Relaxed structures: SrNiCu2

In SrNiCu2, every Cu atom was replaced by Mn, Zn or Au. Each began in the structure of SrNiCu2, and the atoms and the lattice relaxed within its symmetry.

SrNiCu2 (R3m), relaxed in N12 (VASP):
{"group": "R3m", "cell": {"a": 4.142, "c": 15.196}, "sites": [["Cu", "3a", 0, 0, 0.503], ["Cu", "3a", 0, 0, 0.8098], ["Ni", "3a", 0, 0, 0.1898], ["Sr", "3a", 0, 0, 0]]}

SrNiCu2 (R3m), relaxed in HSE06 (our DFT code):
{"group": "R3m", "cell": {"a": 4.195, "c": 15.401}, "sites": [["Cu", "3a", 0, 0, 0.1887], ["Cu", "3a", 0, 0, 0.4955], ["Ni", "3a", 0, 0, 0.8129], ["Sr", "3a", 0, 0, 0.0003]]}

SrNiCu2 (R3m), relaxed in LDA (SIESTA):
{"group": "R3m", "cell": {"a": 4.052, "c": 15.027}, "sites": [["Cu", "3a", 0, 0, 0.1885], ["Cu", "3a", 0, 0, 0.497], ["Ni", "3a", 0, 0, 0.8121], ["Sr", "3a", 0, 0, 0.9998]]}

SrNiMn2 (R3m), spin-polarized, not the ground state, relaxed in PBEsol (our DFT code):
{"group": "R3m", "cell": {"a": 4.073, "c": 16.277}, "sites": [["Mn", "3a", 0, 0, 0.192], ["Mn", "3a", 0, 0, 0.4913], ["Ni", "3a", 0, 0, 0.8126], ["Sr", "3a", 0, 0, 0.0014]]}

SrNiMn2 (R3m), spin-polarized, not the ground state, relaxed in HSE06 (our DFT code):
{"group": "R3m", "cell": {"a": 4.384, "c": 17.387}, "sites": [["Mn", "3a", 0, 0, 0.5255], ["Mn", "3a", 0, 0, 0.8021], ["Ni", "3a", 0, 0, 0.1783], ["Sr", "3a", 0, 0, 0.9967]]}

SrNiZn2 (R3m), relaxed in PBEsol (our DFT code):
{"group": "R3m", "cell": {"a": 4.215, "c": 15.846}, "sites": [["Ni", "3a", 0, 0, 0.8155], ["Sr", "3a", 0, 0, 0.0022], ["Zn", "3a", 0, 0, 0.1915], ["Zn", "3a", 0, 0, 0.4882]]}

SrNiZn2 (R3m), relaxed in HSE06 (our DFT code):
{"group": "R3m", "cell": {"a": 4.292, "c": 16.183}, "sites": [["Ni", "3a", 0, 0, 0.183], ["Sr", "3a", 0, 0, 0.998], ["Zn", "3a", 0, 0, 0.5124], ["Zn", "3a", 0, 0, 0.8093]]}

SrNiAu2 (R3m), relaxed in N12 (VASP):
{"group": "R3m", "cell": {"a": 4.485, "c": 15.091}, "sites": [["Au", "3a", 0, 0, 0.5204], ["Au", "3a", 0, 0, 0.7968], ["Ni", "3a", 0, 0, 0.1878], ["Sr", "3a", 0, 0, 0.9976]]}

SrNiAu2 (R3m), relaxed in HSE06 (our DFT code):
{"group": "R3m", "cell": {"a": 4.504, "c": 15.451}, "sites": [["Au", "3a", 0, 0, 0.5203], ["Au", "3a", 0, 0, 0.8003], ["Ni", "3a", 0, 0, 0.184], ["Sr", "3a", 0, 0, 0.9979]]}

SrNiAu2 (R3m), relaxed in LDA (SIESTA):
{"group": "R3m", "cell": {"a": 4.406, "c": 15.133}, "sites": [["Au", "3a", 0, 0, 0.5213], ["Au", "3a", 0, 0, 0.7974], ["Ni", "3a", 0, 0, 0.1859], ["Sr", "3a", 0, 0, 0.998]]}

SrNiZn2 (R3m), held on the lattice of SrNiCu2, relaxed in r2SCAN (our DFT code):
{"group": "R3m", "cell": {"a": 4.135, "c": 15.437}, "sites": [["Ni", "3a", 0, 0, 0.1866], ["Sr", "3a", 0, 0, 0.9976], ["Zn", "3a", 0, 0, 0.5121], ["Zn", "3a", 0, 0, 0.8063]]}

SrNiZn2 (R3m), held on the lattice of SrNiCu2, relaxed in PBEsol (our DFT code):
{"group": "R3m", "cell": {"a": 4.115, "c": 15.216}, "sites": [["Ni", "3a", 0, 0, 0.8122], ["Sr", "3a", 0, 0, 0.0024], ["Zn", "3a", 0, 0, 0.1953], ["Zn", "3a", 0, 0, 0.4875]]}

SrNiZn2 (R3m), held on the lattice of SrNiCu2, relaxed in HSE06 (our DFT code):
{"group": "R3m", "cell": {"a": 4.195, "c": 15.398}, "sites": [["Ni", "3a", 0, 0, 0.1863], ["Sr", "3a", 0, 0, 0.9978], ["Zn", "3a", 0, 0, 0.5128], ["Zn", "3a", 0, 0, 0.8057]]}
